Crystal record: HfV2Si2 (Pbcm)

The starting structure is that of Fe2HfSi2 (Pbcm), with Fe replaced by V.

Method
VASP relaxed the atoms and the lattice in PBE, with PBE PAW potentials (Si, V_pv, Hf_pv), a 520 eV cutoff, Gaussian smearing of 0.1 eV and 4×4×5 k-points along the computed cell's own vectors. The spins are collinear and spin–orbit coupling is left out, so no moment has an orbital part. An atom's moment is the part within a sphere round it, so the atoms' moments needn't add up to the cell's.

Computing times, on virtual CPUs of a shared Intel Xeon server
Method | k-points | Work | Runs | Total CPU time
PBE (VASP) | 4×4×5 | 1 cell of 20 atoms, relaxed | 4 | 3.8 h
A total includes any relaxation, mostly from another method's geometry, and further runs for band edges, spin states, other properties or references, whose cells and meshes can differ.

The PBE formation energy is against the pure elements, each relaxed by the same method, and has no fitted corrections. In a test on known compounds, such values lay typically 0.05 eV per atom from measured enthalpies, and over 0.18 in one case of ten. It doesn't show whether the crystal is stable against other compounds.

Structure
The crystal is orthorhombic, Pbcm (No. 57), with a = 7.646 Å, b = 7.666 Å, c = 5.106 Å. These and the sites are of the conventional cell, and the computed one has 20 atoms.

Element | Site | Position | Spin moment in PBE (μB)
Si | 4d | 0.4222, 0.4500, 1/4 | 0.00
Si | 4c | 0.0256, 3/4, 0 | 0.00
V | 4d | 0.1104, 0.4975, 1/4 | 0.00
V | 4c | 0.6417, 1/4, 0 | 0.00
Hf | 4d | 0.2694, 0.1252, 1/4 | 0.00

Results
Net spin moment of the 20-atom cell: PBE gives 0.00 μB
Formation energy: PBE gives −0.543 eV/atom
Volume: PBE gives 14.97 Å³ per atom

In PBE the state given has no atom with a moment of 0.1 μB or more, and no gap or one of under 0.1 eV. Its spins started with sizes of 2.5 μB on V. The crystal was first relaxed from a start with parallel spins, and two other patterns of signs were then tried at that geometry. Both ended with much the same moments as the first. An order that wasn't tried may lie lower. The relaxation kept the symmetry of the atoms and their starting spins. Any distortions of under 0.02 Å were then averaged out.